Computed properties of TaIrPtNi (Pmmm)

TaIrPtNi was derived from TiIrPtNi (Pmmm) by replacing Ti by Ta.

Method
Structure relaxed by r2SCAN in our DFT code. Relaxed separately: the hybrid HSE06 (our DFT code), PBEsol (our DFT code) and the machine-learned potential MACE-MPA-0.

Computing times, on virtual CPUs of a shared AMD EPYC server
Method | k-points | One run
r2SCAN (our DFT code) | 10×9×9 | 43 s on 1 CPU
r2SCAN (VASP) | 10×9×9 | not given
PBEsol (our DFT code) | 10×9×9 | 29 s on 1 CPU
r2SCAN+rVV10 (our DFT code) | 10×9×9 | 31 s on 1 CPU
rMS-RPBEl (VASP) | 10×9×9 | not given
HSE06 (our DFT code) | 8×7×7 | 52 s on 2 CPUs
MACE-MPA-0 | n/a | under 1 s on 1 CPU
PBEsol+DMFT (w2dynamics) | 12×12×12 | not given
One run is the wall time to compute the 4-atom cell from scratch, at fixed geometry with those k-points, plus any analysis of its bands, orbitals and charges, which differs between methods. DMFT's k-points and times are for primitive cells, which can have fewer atoms, and one run covers its bands and all the iterations of its loop.

The properties listed below are for a state with no moment on Ni. The Fermi velocity is from interpolated bands, which at times puts it 10 to 20% too low. HSE06 tends to make a metal's bands too wide and its moments too large, so a GGA is often nearer to measurement. The density of states is a broadened average over interpolated bands, and can be 20% or more from the value at the Fermi level itself.

Properties
Property | r2SCAN | HSE06 | PBEsol | MACE-MPA-0
Formation energy (eV/atom) | −0.590 | −0.647 | −0.574 | −0.558
Volume per atom (Å³) | 14.26 | 14.14 | 14.09 | 14.51
Bulk modulus (GPa) | n/a | 295 | 295 | 297
Density of states at E_F (states/eV per atom) | 0.25 | 0.17 | 0.28 | n/a
Shear modulus (GPa) | n/a | 147 | 146 | 142
Debye temperature from elasticity (K) | n/a | 388 | 387 | 384
Highest phonon at Γ (cm⁻¹) | n/a | 213 | 206 | 201
Mean Fermi velocity (10⁵ m/s) | 4.0 | 5.1 | 3.7 | n/a

It has no band gap in r2SCAN. It has none in HSE06 either. Dynamical mean-field theory (PBEsol+DMFT in w2dynamics; U = 8.5 eV and J = 0.93 eV on Ni d) describes the paramagnet at 600 K. Such results depend on U and J. The paramagnet is a Fermi liquid. It has a mass enhancement of 1.1 and no large unscreened d moment.

Stability
At 0 K, PBEsol finds no imaginary vibration at the zone centre.

Structure
{"space_group": "Pmmm (No. 47)", "abc_angstrom": [3.769, 3.819, 3.961], "angles": [90, 90, 90], "sites": [["Ta", "1a", 0, 0, 0], ["Ni", "1g", 0, 0.5, 0.5], ["Ir", "1f", 0.5, 0.5, 0], ["Pt", "1d", 0.5, 0, 0.5]]}